Relaxed structures: YAgIn5

The amount of Al in YAgIn5 was varied, by putting it in place of one In atom (12-fold site) in cells of 42, 28 and 14 atoms. In each cell the atoms and the lattice relaxed.

YAgIn5 (P4/mmm), relaxed in PBEsol (our DFT code):
{"group": "P4/mmm", "cell": {"a": 4.752, "c": 7.391}, "sites": [["Ag", "1b", 0, 0, 0.5], ["In", "1c", 0.5, 0.5, 0], ["In", "4i", 0, 0.5, 0.2908], ["Y", "1a", 0, 0, 0]]}

YAgIn5 (P4/mmm), relaxed in r2SCAN+rVV10 (VASP):
{"group": "P4/mmm", "cell": {"a": 4.784, "c": 7.401}, "sites": [["Ag", "1b", 0, 0, 0.5], ["In", "1c", 0.5, 0.5, 0], ["In", "4i", 0, 0.5, 0.2916], ["Y", "1a", 0, 0, 0]]}

YAgIn5 (P4/mmm), relaxed in HSE06 (our DFT code):
{"group": "P4/mmm", "cell": {"a": 4.83, "c": 7.431}, "sites": [["Ag", "1b", 0, 0, 0.5], ["In", "1c", 0.5, 0.5, 0], ["In", "4i", 0, 0.5, 0.2911], ["Y", "1a", 0, 0, 0]]}

Al substituting for In (12-fold site) in YAgIn5 (P4/mmm), 3.33% Al, relaxed in r2SCAN (our DFT code):
{"group": "C2/m", "cell": {"a": 13.614, "b": 14.845, "c": 10.701, "beta": 108.53}, "sites": [["Ag", "4e", 0.25, 0.25, 0], ["Ag", "8j", 0.0832, 0.2494, 0.3326], ["Al", "2a", 0, 0, 0], ["In", "2b", 0, 0.5, 0], ["In", "4h", 0, 0.1451, 0.5], ["In", "4h", 0, 0.3543, 0.5], ["In", "4i", 0.166, 0, 0.667], ["In", "4i", 0.1676, 0.5, 0.6677], ["In", "8j", 0.0809, 0.1438, 0.8385], ["In", "8j", 0.0839, 0.3542, 0.833], ["In", "8j", 0.1614, 0.1437, 0.1612], ["In", "8j", 0.1676, 0.3544, 0.1672], ["In", "8j", 0.2499, 0.3546, 0.5005], ["Y", "4i", 0.0829, 0, 0.3318], ["Y", "4i", 0.0835, 0.5, 0.3332], ["Y", "4i", 0.2487, 0, 0.0004]]}

Al substituting for In (12-fold site) in YAgIn5 (P4/mmm), 3.33% Al, relaxed in PBEsol (our DFT code):
{"group": "C2/m", "cell": {"a": 13.46, "b": 14.738, "c": 10.588, "beta": 108.53}, "sites": [["Ag", "4e", 0.25, 0.25, 0], ["Ag", "8j", 0.0832, 0.2497, 0.3327], ["Al", "2a", 0, 0, 0], ["In", "2b", 0, 0.5, 0], ["In", "4h", 0, 0.1449, 0.5], ["In", "4h", 0, 0.3549, 0.5], ["In", "4i", 0.166, 0, 0.6668], ["In", "4i", 0.1677, 0.5, 0.6678], ["In", "8j", 0.0809, 0.1436, 0.8382], ["In", "8j", 0.0839, 0.3548, 0.833], ["In", "8j", 0.1613, 0.1435, 0.1612], ["In", "8j", 0.1679, 0.3548, 0.1675], ["In", "8j", 0.25, 0.355, 0.5007], ["Y", "4i", 0.0829, 0, 0.3319], ["Y", "4i", 0.0836, 0.5, 0.3331], ["Y", "4i", 0.2487, 0, 0.0001]]}

Al substituting for In (12-fold site) in YAgIn5 (P4/mmm), 3.33% Al, relaxed in HSE06 (our DFT code):
{"group": "C2/m", "cell": {"a": 13.66, "b": 14.884, "c": 10.725, "beta": 108.54}, "sites": [["Ag", "4e", 0.25, 0.25, 0], ["Ag", "8j", 0.0832, 0.2496, 0.3327], ["Al", "2a", 0, 0, 0], ["In", "2b", 0, 0.5, 0], ["In", "4h", 0, 0.1449, 0.5], ["In", "4h", 0, 0.3547, 0.5], ["In", "4i", 0.166, 0, 0.6669], ["In", "4i", 0.1677, 0.5, 0.6677], ["In", "8j", 0.081, 0.1437, 0.8382], ["In", "8j", 0.0839, 0.3545, 0.8331], ["In", "8j", 0.1615, 0.1437, 0.1614], ["In", "8j", 0.1676, 0.3547, 0.1672], ["In", "8j", 0.2499, 0.3548, 0.5007], ["Y", "4i", 0.0828, 0, 0.3314], ["Y", "4i", 0.0835, 0.5, 0.3332], ["Y", "4i", 0.2484, 0, 0.0003]]}

Al substituting for In (12-fold site) in YAgIn5 (P4/mmm), 5% Al, relaxed in r2SCAN (our DFT code):
{"group": "I4/mmm", "cell": {"a": 9.598, "c": 14.78}, "sites": [["Ag", "8f", 0.25, 0.25, 0.25], ["Al", "2a", 0, 0, 0], ["In", "2b", 0, 0, 0.5], ["In", "4c", 0, 0.5, 0], ["In", "16n", 0, 0.2424, 0.1442], ["In", "16n", 0, 0.2516, 0.3548], ["Y", "8h", 0.2479, 0.2479, 0]]}

Al substituting for In (12-fold site) in YAgIn5 (P4/mmm), 5% Al, relaxed in PBEsol (our DFT code):
{"group": "I4/mmm", "cell": {"a": 9.467, "c": 14.742}, "sites": [["Ag", "8f", 0.25, 0.25, 0.25], ["Al", "2b", 0, 0, 0.5], ["In", "2a", 0, 0, 0], ["In", "4c", 0, 0.5, 0], ["In", "16n", 0, 0.2425, 0.356], ["In", "16n", 0, 0.2518, 0.1451], ["Y", "8h", 0.2485, 0.2485, 0.5]]}

Al substituting for In (12-fold site) in YAgIn5 (P4/mmm), 5% Al, relaxed in HSE06 (our DFT code):
{"group": "I4/mmm", "cell": {"a": 9.624, "c": 14.817}, "sites": [["Ag", "8f", 0.25, 0.25, 0.25], ["Al", "2a", 0, 0, 0], ["In", "2b", 0, 0, 0.5], ["In", "4c", 0, 0.5, 0], ["In", "16n", 0, 0.2428, 0.1441], ["In", "16n", 0, 0.2517, 0.3551], ["Y", "8h", 0.2479, 0.2479, 0]]}

Al substituting for In (12-fold site) in YAgIn5 (P4/mmm), 10% Al, relaxed in r2SCAN (our DFT code):
{"group": "I4/mmm", "cell": {"a": 6.763, "c": 14.709}, "sites": [["Ag", "4d", 0, 0.5, 0.25], ["Al", "2a", 0, 0, 0], ["In", "2b", 0, 0, 0.5], ["In", "16m", 0.2432, 0.2432, 0.1441], ["Y", "4c", 0, 0.5, 0]]}

Al substituting for In (12-fold site) in YAgIn5 (P4/mmm), 10% Al, relaxed in PBEsol (our DFT code):
{"group": "I4/mmm", "cell": {"a": 6.699, "c": 14.576}, "sites": [["Ag", "4d", 0, 0.5, 0.25], ["Al", "2a", 0, 0, 0], ["In", "2b", 0, 0, 0.5], ["In", "16m", 0.2438, 0.2438, 0.1438], ["Y", "4c", 0, 0.5, 0]]}

Al substituting for In (12-fold site) in YAgIn5 (P4/mmm), 10% Al, relaxed in r2SCAN+rVV10 (VASP):
{"group": "I4/mmm", "cell": {"a": 6.723, "c": 14.677}, "sites": [["Ag", "4d", 0, 0.5, 0.25], ["Al", "2a", 0, 0, 0], ["In", "2b", 0, 0, 0.5], ["In", "16m", 0.2434, 0.2434, 0.1442], ["Y", "4c", 0, 0.5, 0]]}

Al substituting for In (12-fold site) in YAgIn5 (P4/mmm), 10% Al, relaxed in HSE06 (our DFT code):
{"group": "I4/mmm", "cell": {"a": 6.777, "c": 14.758}, "sites": [["Ag", "4d", 0, 0.5, 0.25], ["Al", "2a", 0, 0, 0], ["In", "2b", 0, 0, 0.5], ["In", "16m", 0.2437, 0.2437, 0.144], ["Y", "4c", 0, 0.5, 0]]}
